Relaxed structures: FeNi4Zn3

Biaxial strain was applied to FeNi4Zn3 in the (001) plane. Positive strain is tensile. The atoms and the rest of the lattice relaxed, so that the only stress is the imposed one.

FeNi4Zn3 (P4/mmm), spin-polarized, relaxed in BEEF-vdW (VASP):
{"group": "P4/mmm", "cell": {"a": 2.676, "c": 13.541}, "sites": [["Fe", "1a", 0, 0, 0], ["Ni", "2h", 0.5, 0.5, 0.1209], ["Ni", "2h", 0.5, 0.5, 0.3744], ["Zn", "1b", 0, 0, 0.5], ["Zn", "2g", 0, 0, 0.2488]]}

FeNi4Zn3 (P4/mmm), -1% biaxial strain in the (001) plane, spin-polarized, relaxed in PBEsol (VASP):
{"group": "P4/mmm", "cell": {"a": 2.575, "c": 13.573}, "sites": [["Fe", "1a", 0, 0, 0], ["Ni", "2h", 0.5, 0.5, 0.1212], ["Ni", "2h", 0.5, 0.5, 0.3743], ["Zn", "1b", 0, 0, 0.5], ["Zn", "2g", 0, 0, 0.2487]]}

FeNi4Zn3 (P4/mmm), -1% biaxial strain in the (001) plane, spin-polarized, relaxed in BEEF-vdW (VASP):
{"group": "P4/mmm", "cell": {"a": 2.65, "c": 13.745}, "sites": [["Fe", "1a", 0, 0, 0], ["Ni", "2h", 0.5, 0.5, 0.1211], ["Ni", "2h", 0.5, 0.5, 0.3744], ["Zn", "1b", 0, 0, 0.5], ["Zn", "2g", 0, 0, 0.249]]}

FeNi4Zn3 (P4/mmm), +1% biaxial strain in the (001) plane, spin-polarized, relaxed in PBEsol (VASP):
{"group": "P4/mmm", "cell": {"a": 2.627, "c": 13.175}, "sites": [["Fe", "1a", 0, 0, 0], ["Ni", "2h", 0.5, 0.5, 0.1214], ["Ni", "2h", 0.5, 0.5, 0.3745], ["Zn", "1b", 0, 0, 0.5], ["Zn", "2g", 0, 0, 0.249]]}

FeNi4Zn3 (P4/mmm), +1% biaxial strain in the (001) plane, spin-polarized, relaxed in BEEF-vdW (VASP):
{"group": "P4/mmm", "cell": {"a": 2.703, "c": 13.339}, "sites": [["Fe", "1a", 0, 0, 0], ["Ni", "2h", 0.5, 0.5, 0.1209], ["Ni", "2h", 0.5, 0.5, 0.3744], ["Zn", "1b", 0, 0, 0.5], ["Zn", "2g", 0, 0, 0.2489]]}

FeNi4Zn3 (P4/mmm), +2% biaxial strain in the (001) plane, spin-polarized, relaxed in PBEsol (VASP):
{"group": "P4/mmm", "cell": {"a": 2.653, "c": 12.985}, "sites": [["Fe", "1a", 0, 0, 0], ["Ni", "2h", 0.5, 0.5, 0.1214], ["Ni", "2h", 0.5, 0.5, 0.3745], ["Zn", "1b", 0, 0, 0.5], ["Zn", "2g", 0, 0, 0.249]]}

FeNi4Zn3 (P4/mmm), +2% biaxial strain in the (001) plane, spin-polarized, relaxed in BEEF-vdW (VASP):
{"group": "P4/mmm", "cell": {"a": 2.73, "c": 13.146}, "sites": [["Fe", "1a", 0, 0, 0], ["Ni", "2h", 0.5, 0.5, 0.1208], ["Ni", "2h", 0.5, 0.5, 0.3744], ["Zn", "1b", 0, 0, 0.5], ["Zn", "2g", 0, 0, 0.2488]]}

FeNi4Zn3 (P4/mmm), +2% biaxial strain in the (001) plane, other dimensions held, spin-polarized, relaxed in PBEsol (VASP):
{"group": "P4/mmm", "cell": {"a": 2.653, "c": 13.379}, "sites": [["Fe", "1a", 0, 0, 0], ["Ni", "2h", 0.5, 0.5, 0.1207], ["Ni", "2h", 0.5, 0.5, 0.3744], ["Zn", "1b", 0, 0, 0.5], ["Zn", "2g", 0, 0, 0.2488]]}

FeNi4Zn3 (P4/mmm), +2% biaxial strain in the (001) plane, other dimensions held, spin-polarized, relaxed in BEEF-vdW (VASP):
{"group": "P4/mmm", "cell": {"a": 2.73, "c": 13.541}, "sites": [["Fe", "1a", 0, 0, 0], ["Ni", "2h", 0.5, 0.5, 0.1201], ["Ni", "2h", 0.5, 0.5, 0.3743], ["Zn", "1b", 0, 0, 0.5], ["Zn", "2g", 0, 0, 0.2486]]}
